Relaxed structures: ZnPbO3

In ZnPbO3, every Pb atom was replaced by Ge or Sn. Each began in the structure of ZnPbO3, and the atoms and the lattice relaxed within its symmetry.

ZnPbO3 (R32), relaxed in r2SCAN (our DFT code):
{"group": "R32", "cell": {"a": 5.415, "c": 14.571}, "sites": [["O", "9d", 0, 0.3057, 0], ["O", "9e", 0, 0.7117, 0.5], ["Pb", "6c", 0, 0, 0.1054], ["Zn", "6c", 0, 0, 0.3876]]}

ZnPbO3 (R32), relaxed in PBEsol (our DFT code):
{"group": "R32", "cell": {"a": 5.417, "c": 14.555}, "sites": [["O", "9d", 0, 0.3068, 0], ["O", "9e", 0, 0.7149, 0.5], ["Pb", "6c", 0, 0, 0.1057], ["Zn", "6c", 0, 0, 0.3873]]}

ZnPbO3 (R32), relaxed in rMS-RPBEl (VASP):
{"group": "R32", "cell": {"a": 5.488, "c": 14.801}, "sites": [["O", "9d", 0, 0.7114, 0], ["O", "9e", 0, 0.3058, 0.5], ["Pb", "6c", 0, 0, 0.395], ["Zn", "6c", 0, 0, 0.1124]]}

ZnPbO3 (R32), relaxed in r2SCAN+rVV10 (our DFT code):
{"group": "R32", "cell": {"a": 5.403, "c": 14.487}, "sites": [["O", "9d", 0, 0.3059, 0], ["O", "9e", 0, 0.7127, 0.5], ["Pb", "6c", 0, 0, 0.1057], ["Zn", "6c", 0, 0, 0.3875]]}

ZnPbO3 (R32), relaxed in HSE06 (our DFT code):
{"group": "R32", "cell": {"a": 5.401, "c": 14.581}, "sites": [["O", "9d", 0, 0.302, 0], ["O", "9e", 0, 0.7058, 0.5], ["Pb", "6c", 0, 0, 0.105], ["Zn", "6c", 0, 0, 0.3872]]}

ZnPbO3 (R32), relaxed in HSEsol (our DFT code):
{"group": "R32", "cell": {"a": 5.353, "c": 14.42}, "sites": [["O", "9d", 0, 0.7081, 0], ["O", "9e", 0, 0.3028, 0.5], ["Pb", "6c", 0, 0, 0.3948], ["Zn", "6c", 0, 0, 0.1125]]}

ZnPbO3 (R32), relaxed in LDA (SIESTA):
{"group": "R32", "cell": {"a": 5.409, "c": 14.334}, "sites": [["O", "9d", 0, 0.7243, 0], ["O", "9e", 0, 0.3086, 0.5], ["Pb", "6c", 0, 0, 0.3925], ["Zn", "6c", 0, 0, 0.1138]]}

ZnGeO3 (R32), relaxed in rMS-RPBEl (VASP):
{"group": "R32", "cell": {"a": 5.104, "c": 13.456}, "sites": [["Ge", "6c", 0, 0, 0.3981], ["O", "9d", 0, 0.6615, 0], ["O", "9e", 0, 0.2782, 0.5], ["Zn", "6c", 0, 0, 0.1122]]}

ZnGeO3 (R32), relaxed in HSEsol (our DFT code):
{"group": "R32", "cell": {"a": 5.001, "c": 13.194}, "sites": [["Ge", "6c", 0, 0, 0.102], ["O", "9d", 0, 0.2783, 0], ["O", "9e", 0, 0.662, 0.5], ["Zn", "6c", 0, 0, 0.3875]]}

ZnSnO3 (R32), relaxed in r2SCAN (our DFT code):
{"group": "R32", "cell": {"a": 5.264, "c": 14.217}, "sites": [["O", "9d", 0, 0.6904, 0], ["O", "9e", 0, 0.2935, 0.5], ["Sn", "6c", 0, 0, 0.3965], ["Zn", "6c", 0, 0, 0.1122]]}

ZnSnO3 (R32), relaxed in rMS-RPBEl (VASP):
{"group": "R32", "cell": {"a": 5.329, "c": 14.387}, "sites": [["O", "9d", 0, 0.6897, 0], ["O", "9e", 0, 0.2929, 0.5], ["Sn", "6c", 0, 0, 0.397], ["Zn", "6c", 0, 0, 0.1114]]}

ZnSnO3 (R32), relaxed in r2SCAN+rVV10 (our DFT code):
{"group": "R32", "cell": {"a": 5.252, "c": 14.159}, "sites": [["O", "9d", 0, 0.2939, 0], ["O", "9e", 0, 0.6915, 0.5], ["Sn", "6c", 0, 0, 0.1036], ["Zn", "6c", 0, 0, 0.3879]]}

ZnSnO3 (R32), relaxed in HSEsol (our DFT code):
{"group": "R32", "cell": {"a": 5.219, "c": 14.091}, "sites": [["O", "9d", 0, 0.2928, 0], ["O", "9e", 0, 0.6899, 0.5], ["Sn", "6c", 0, 0, 0.1034], ["Zn", "6c", 0, 0, 0.388]]}

ZnSnO3 (R32), relaxed in LDA (SIESTA):
{"group": "R32", "cell": {"a": 5.254, "c": 14.035}, "sites": [["O", "9d", 0, 0.296, 0], ["O", "9e", 0, 0.7028, 0.5], ["Sn", "6c", 0, 0, 0.1053], ["Zn", "6c", 0, 0, 0.3868]]}

ZnSnO3 (R32), held on the lattice of ZnPbO3, relaxed in r2SCAN (our DFT code):
{"group": "R32", "cell": {"a": 5.413, "c": 14.572}, "sites": [["O", "9d", 0, 0.6824, 0], ["O", "9e", 0, 0.2899, 0.5], ["Sn", "6c", 0, 0, 0.3966], ["Zn", "6c", 0, 0, 0.115]]}

ZnSnO3 (R32), held on the lattice of ZnPbO3, relaxed in PBEsol (our DFT code):
{"group": "R32", "cell": {"a": 5.417, "c": 14.552}, "sites": [["O", "9d", 0, 0.6865, 0], ["O", "9e", 0, 0.2912, 0.5], ["Sn", "6c", 0, 0, 0.3964], ["Zn", "6c", 0, 0, 0.1145]]}

ZnSnO3 (R32), held on the lattice of ZnPbO3, relaxed in rMS-RPBEl (VASP):
{"group": "R32", "cell": {"a": 5.486, "c": 14.806}, "sites": [["O", "9d", 0, 0.2888, 0], ["O", "9e", 0, 0.6806, 0.5], ["Sn", "6c", 0, 0, 0.103], ["Zn", "6c", 0, 0, 0.3839]]}

ZnSnO3 (R32), held on the lattice of ZnPbO3, relaxed in r2SCAN+rVV10 (our DFT code):
{"group": "R32", "cell": {"a": 5.402, "c": 14.487}, "sites": [["O", "9d", 0, 0.2903, 0], ["O", "9e", 0, 0.6841, 0.5], ["Sn", "6c", 0, 0, 0.1035], ["Zn", "6c", 0, 0, 0.3855]]}

ZnSnO3 (R32), held on the lattice of ZnPbO3, relaxed in HSE06 (our DFT code):
{"group": "R32", "cell": {"a": 5.402, "c": 14.58}, "sites": [["O", "9d", 0, 0.6788, 0], ["O", "9e", 0, 0.2884, 0.5], ["Sn", "6c", 0, 0, 0.3967], ["Zn", "6c", 0, 0, 0.1161]]}

ZnSnO3 (R32), held on the lattice of ZnPbO3, relaxed in HSEsol (our DFT code):
{"group": "R32", "cell": {"a": 5.356, "c": 14.413}, "sites": [["O", "9d", 0, 0.6822, 0], ["O", "9e", 0, 0.2894, 0.5], ["Sn", "6c", 0, 0, 0.3967], ["Zn", "6c", 0, 0, 0.1145]]}
